Relaxed structures: Zr2Ti2CoPt

Biaxial strain was applied to Zr2Ti2CoPt in the (100) plane. Positive strain is tensile. Indices refer to the conventional cell of the ordered crystal (C2/m). The atoms and the rest of the lattice relaxed, so that the only stress is the imposed one.

Zr2Ti2CoPt (C2/m), -2% biaxial strain in the (100) plane, relaxed in PBEsol (VASP):
{"group": "C2/m", "cell": {"a": 8.729, "b": 5.195, "c": 5.168, "beta": 123.95}, "sites": [["Co", "2b", 0, 0.5, 0], ["Pt", "2d", 0, 0.5, 0.5], ["Ti", "4e", 0.25, 0.25, 0], ["Zr", "4i", 0.127, 0, 0.3764]]}

Zr2Ti2CoPt (C2/m), -1% biaxial strain in the (100) plane, relaxed in PBEsol (VASP):
{"group": "C2/m", "cell": {"a": 8.698, "b": 5.248, "c": 5.22, "beta": 124.53}, "sites": [["Co", "2b", 0, 0.5, 0], ["Pt", "2d", 0, 0.5, 0.5], ["Ti", "4e", 0.25, 0.25, 0], ["Zr", "4i", 0.128, 0, 0.3779]]}

Zr2Ti2CoPt (C2/m), +1% biaxial strain in the (100) plane, relaxed in PBEsol (VASP):
{"group": "C2/m", "cell": {"a": 8.642, "b": 5.354, "c": 5.326, "beta": 125.7}, "sites": [["Co", "2b", 0, 0.5, 0], ["Pt", "2d", 0, 0.5, 0.5], ["Ti", "4e", 0.25, 0.25, 0], ["Zr", "4i", 0.13, 0, 0.3816]]}

Zr2Ti2CoPt (C2/m), +2% biaxial strain in the (100) plane, relaxed in PBEsol (VASP):
{"group": "C2/m", "cell": {"a": 8.619, "b": 5.407, "c": 5.379, "beta": 126.28}, "sites": [["Co", "2b", 0, 0.5, 0], ["Pt", "2d", 0, 0.5, 0.5], ["Ti", "4e", 0.25, 0.25, 0], ["Zr", "4i", 0.131, 0, 0.3837]]}

Zr2Ti2CoPt (C2/m), +2% biaxial strain in the (100) plane, other dimensions held, relaxed in PBEsol (VASP):
{"group": "C2/m", "cell": {"a": 8.727, "b": 5.407, "c": 5.379, "beta": 125.65}, "sites": [["Co", "2b", 0, 0.5, 0], ["Pt", "2d", 0, 0.5, 0.5], ["Ti", "4e", 0.25, 0.25, 0], ["Zr", "4i", 0.1306, 0, 0.3822]]}
